Relaxed structures: TaW3S2Se6

One point defect at a time was put into TaW3S2Se6: W-on-S antisite; Se vacancy (site 1 of 3); W vacancy (site 2 of 3). The perfect cell has 24 atoms. Its lattice was held, and the atoms relaxed.

TaW3S2Se6 (Pmm2), relaxed in r2SCAN+rVV10:
{"group": "Pmm2", "cell": {"a": 3.309, "b": 12.855, "c": 5.733}, "sites": [["S", "2h", 0.5, 0.3798, 0.6737], ["Se", "2g", 0, 0.1293, 0.8312], ["Se", "2g", 0, 0.3706, 0.1631], ["Se", "2h", 0.5, 0.1291, 0.3317], ["Ta", "1d", 0.5, 0.5, 0.345], ["W", "1a", 0, 0, 0.1645], ["W", "1b", 0, 0.5, 0.8258], ["W", "1c", 0.5, 0, 0.6651]]}

TaW3S2Se6 (Pmm2), relaxed in rVV10:
{"group": "Pmm2", "cell": {"a": 3.357, "b": 12.906, "c": 5.816}, "sites": [["S", "2g", 0, 0.3787, 0.6736], ["Se", "2g", 0, 0.131, 0.3318], ["Se", "2h", 0.5, 0.1314, 0.8311], ["Se", "2h", 0.5, 0.3686, 0.1633], ["Ta", "1b", 0, 0.5, 0.3447], ["W", "1a", 0, 0, 0.6652], ["W", "1c", 0.5, 0, 0.1644], ["W", "1d", 0.5, 0.5, 0.826]]}

A neutral W-on-S antisite in TaW3S2Se6 (Pmm2), 24-atom cell, relaxed in r2SCAN+rVV10:
24
Lattice="-6.6174 0 0 3.3087 0 5.7331 0 12.8551 0" pbc="T T T"
W -3.231 6.499 0.954
W -0.078 6.499 0.954
Se -3.304 11.205 1.042
Se -0.005 11.205 1.042
Se -3.327 1.679 1.052
Se 0.019 1.679 1.052
W -4.963 4.715 1.229
S -4.963 7.994 1.818
S -1.654 4.905 1.908
W -4.963 0 2.002
W -1.654 0.022 1.999
S -1.654 8.067 1.964
Ta 1.654 6.331 3.622
Ta -1.654 6.429 3.777
Se -1.654 1.676 3.906
Se 1.654 1.672 3.902
Se -1.654 11.21 3.905
Se 1.654 11.207 3.914
Se -3.35 8.088 4.714
Se 0.042 8.088 4.714
Se -3.287 4.671 4.799
Se -0.021 4.671 4.799
W -3.306 0.02 4.865
W -0.003 0.02 4.865

A neutral W-on-S antisite in TaW3S2Se6 (Pmm2), 24-atom cell, relaxed in rVV10:
24
Lattice="-6.7135 0 0 3.3567 0 5.8161 0 12.9062 0" pbc="T T T"
W -3.293 6.519 0.965
W -0.064 6.519 0.965
Se -3.352 11.217 1.048
Se -0.005 11.217 1.048
Se -3.374 1.705 1.059
Se 0.017 1.705 1.059
W -5.035 4.735 1.404
S -5.035 8.056 1.84
S -1.678 4.916 1.929
W -1.678 0.015 2.02
S -1.678 8.104 1.978
W -5.035 12.899 2.022
Ta 1.678 6.364 3.679
Ta -1.678 6.466 3.832
Se 1.678 1.698 3.949
Se -1.678 1.702 3.953
Se -1.678 11.223 3.952
Se 1.678 11.22 3.961
Se -3.389 8.151 4.782
Se 0.032 8.151 4.782
W -3.353 0.013 4.926
W -0.003 0.013 4.926
Se -3.335 4.681 4.857
Se -0.022 4.681 4.857

A neutral Se vacancy (site 1 of 3) in TaW3S2Se6 (Pmm2), 24-atom cell, relaxed in r2SCAN+rVV10:
23
Lattice="-6.6174 0 0 3.3087 0 5.7331 0 12.8551 0" pbc="T T T"
Se -3.309 11.201 0.945
Se -3.309 1.634 0.987
Se 0 1.722 0.951
W -3.309 6.425 1.011
W 0 6.425 1.012
W -5.039 0.001 1.859
W -1.578 0.001 1.859
S -4.963 4.885 1.888
S -1.655 4.885 1.888
S -4.963 7.972 1.885
S -1.655 7.972 1.885
Se -1.684 1.632 3.796
Se 1.684 1.632 3.796
Ta -1.655 6.43 3.774
Ta 1.655 6.43 3.774
Se -1.649 11.205 3.817
Se 1.649 11.205 3.817
Se -3.309 4.766 4.811
Se 0 4.765 4.81
Se -3.309 8.1 4.817
Se 0 8.097 4.813
W 0 12.853 4.773
W -3.309 0.003 4.859

A neutral Se vacancy (site 1 of 3) in TaW3S2Se6 (Pmm2), 24-atom cell, relaxed in rVV10:
23
Lattice="-6.7135 0 0 3.3567 0 5.8161 0 12.9062 0" pbc="T T T"
Se -3.357 1.654 0.998
Se 0 1.77 0.962
W -3.357 6.454 1.025
W 0 6.454 1.025
Se -3.357 11.213 0.958
S -5.035 4.896 1.92
S -1.679 4.896 1.92
S -5.035 8.02 1.917
S -1.679 8.02 1.917
W -5.129 12.899 1.872
W -1.585 12.899 1.872
Se -1.708 1.652 3.847
Se 1.708 1.652 3.847
Ta -1.68 6.459 3.838
Ta 1.68 6.459 3.838
Se -1.675 11.218 3.866
Se 1.675 11.218 3.866
W 0 12.896 4.839
Se -3.357 4.762 4.881
Se 0 4.76 4.881
Se -3.357 8.164 4.89
Se 0 8.159 4.885
W -3.357 12.903 4.945

A neutral W vacancy (site 2 of 3) in TaW3S2Se6 (Pmm2), 24-atom cell, relaxed in r2SCAN+rVV10:
{"group": "Amm2", "cell": {"a": 12.855, "b": 6.617, "c": 11.466}, "sites": [["S", "8f", 0.3777, 0.2386, 0.6643], ["Se", "4c", 0.1293, 0, 0.0854], ["Se", "4c", 0.1293, 0, 0.5853], ["Se", "4c", 0.3672, 0, 0.9129], ["Se", "4c", 0.3744, 0, 0.4179], ["Se", "8f", 0.1289, 0.2498, 0.3351], ["Ta", "4e", 0.5, 0.2361, 0.8221], ["W", "2a", 0, 0, 0.4188], ["W", "2a", 0, 0, 0.9187], ["W", "2b", 0.5, 0, 0.5935], ["W", "4d", 0, 0.2499, 0.6684]]}

A neutral W vacancy (site 2 of 3) in TaW3S2Se6 (Pmm2), 24-atom cell, relaxed in rVV10:
{"group": "Amm2", "cell": {"a": 12.906, "b": 6.713, "c": 11.632}, "sites": [["S", "8f", 0.3766, 0.2387, 0.6641], ["Se", "4c", 0.1313, 0, 0.0856], ["Se", "4c", 0.1314, 0, 0.5854], ["Se", "4c", 0.3661, 0, 0.9141], ["Se", "4c", 0.3728, 0, 0.4175], ["Se", "8f", 0.1309, 0.2498, 0.3352], ["Ta", "4e", 0.5, 0.2363, 0.8215], ["W", "2a", 0, 0, 0.419], ["W", "2a", 0, 0, 0.9189], ["W", "2b", 0.5, 0, 0.5929], ["W", "4d", 0, 0.2499, 0.6684]]}
